Relaxed structures: TiMo5

In TiMo5, every Ti atom was replaced by Ta or W. Each began in the structure of TiMo5, and the atoms and the lattice relaxed within its symmetry.

TaMo5 (P2/m), relaxed in PBEsol (ABINIT):
{"group": "P2/m", "cell": {"a": 2.737, "b": 4.449, "c": 7.733, "beta": 90.01}, "sites": [["Mo", "1e", 0.5, 0.5, 0], ["Mo", "2m", 0.1607, 0, 0.1633], ["Mo", "2n", 0.1637, 0.5, 0.6704], ["Ta", "1g", 0.5, 0, 0.5]]}
